Relaxed structures: Ge2SeTe

The Se and Te atoms of Ge2SeTe were arranged in different patterns on the sites that they share. All patterns used one cell of 12 atoms with 6 of these sites, and the atoms and the lattice relaxed.

Ge2SeTe (Cm), Cm order with 39% unlike pairs, relaxed in r2SCAN (VASP):
{"group": "Cm", "cell": {"a": 13.741, "b": 4.062, "c": 11.886, "beta": 110.32}, "sites": [["Ge", "2a", 0.1565, 0.5, 0.3354], ["Ge", "2a", 0.1644, 0.5, 0.8144], ["Ge", "2a", 0.3235, 0, 0.65], ["Ge", "2a", 0.3324, 0, 0.1677], ["Ge", "2a", 0.4905, 0.5, 0.4894], ["Ge", "2a", 0.4965, 0.5, 0.9928], ["Se", "2a", 0.0251, 0, 0.2847], ["Se", "2a", 0.1887, 0.5, 0.6079], ["Se", "2a", 0.3569, 0, 0.4449], ["Te", "2a", 0.0148, 0, 0.7672], ["Te", "2a", 0.1854, 0.5, 0.1115], ["Te", "2a", 0.3494, 0, 0.939]]}

Ge2SeTe (Cm), Cm order with 39% unlike pairs, relaxed in PBEsol (GPAW):
{"group": "Cm", "cell": {"a": 13.509, "b": 4.038, "c": 11.511, "beta": 114.19}, "sites": [["Ge", "2a", 0.002, 0, 0.0073], ["Ge", "2a", 0.1639, 0.5, 0.8231], ["Ge", "2a", 0.166, 0.5, 0.3398], ["Ge", "2a", 0.321, 0, 0.654], ["Ge", "2a", 0.3434, 0, 0.1796], ["Ge", "2a", 0.4954, 0.5, 0.494], ["Se", "2a", 0.0244, 0, 0.2734], ["Se", "2a", 0.1765, 0.5, 0.5987], ["Se", "2a", 0.3512, 0, 0.4359], ["Te", "2a", 0.0063, 0, 0.7625], ["Te", "2a", 0.1873, 0.5, 0.1036], ["Te", "2a", 0.3465, 0, 0.9332]]}

Ge2SeTe (Cm), Cm order with 56% unlike pairs, relaxed in r2SCAN (VASP):
{"group": "Cm", "cell": {"a": 13.646, "b": 4.06, "c": 11.98, "beta": 109.71}, "sites": [["Ge", "2a", 0.0012, 0, 0.4943], ["Ge", "2a", 0.1574, 0.5, 0.339], ["Ge", "2a", 0.1587, 0.5, 0.827], ["Ge", "2a", 0.3279, 0, 0.6742], ["Ge", "2a", 0.3362, 0, 0.1741], ["Ge", "2a", 0.4983, 0.5, 0.9848], ["Se", "2a", 0.0229, 0, 0.7812], ["Se", "2a", 0.0251, 0, 0.289], ["Se", "2a", 0.196, 0.5, 0.6286], ["Te", "2a", 0.1885, 0.5, 0.1211], ["Te", "2a", 0.3495, 0, 0.9414], ["Te", "2a", 0.3525, 0, 0.4451]]}

Ge2SeTe (Cm), Cm order with 56% unlike pairs, relaxed in PBEsol (GPAW):
{"group": "Cm", "cell": {"a": 13.413, "b": 4.041, "c": 11.615, "beta": 113.74}, "sites": [["Ge", "2a", 0.1562, 0.5, 0.8179], ["Ge", "2a", 0.1665, 0.5, 0.3226], ["Ge", "2a", 0.3368, 0, 0.6555], ["Ge", "2a", 0.3409, 0, 0.1715], ["Ge", "2a", 0.4888, 0.5, 0.4958], ["Ge", "2a", 0.4981, 0.5, 0.006], ["Se", "2a", 0.3106, 0, 0.3837], ["Se", "2a", 0.4798, 0.5, 0.7172], ["Se", "2a", 0.4879, 0.5, 0.2249], ["Te", "2a", 0.1485, 0.5, 0.5569], ["Te", "2a", 0.1571, 0.5, 0.0613], ["Te", "2a", 0.3143, 0, 0.8867]]}

Ge2SeTe (Cm), Cm order with 50% unlike pairs, relaxed in r2SCAN (VASP):
{"group": "Cm", "cell": {"a": 7.647, "b": 4.064, "c": 7.001, "beta": 108.39}, "sites": [["Ge", "2a", 0.4935, 0.5, 0.9792], ["Ge", "2a", 0.4992, 0, 0.5083], ["Se", "2a", 0.3128, 0, 0.7631], ["Te", "2a", 0.2993, 0.5, 0.2591]]}

Ge2SeTe (Cm), Cm order with 50% unlike pairs, relaxed in PBEsol (GPAW):
{"group": "Cm", "cell": {"a": 7.182, "b": 4.039, "c": 6.973, "beta": 109.23}, "sites": [["Ge", "2a", 0.0029, 0, 0.9805], ["Ge", "2a", 0.0125, 0.5, 0.5127], ["Se", "2a", 0.2982, 0, 0.7592], ["Te", "2a", 0.2912, 0.5, 0.2572]]}
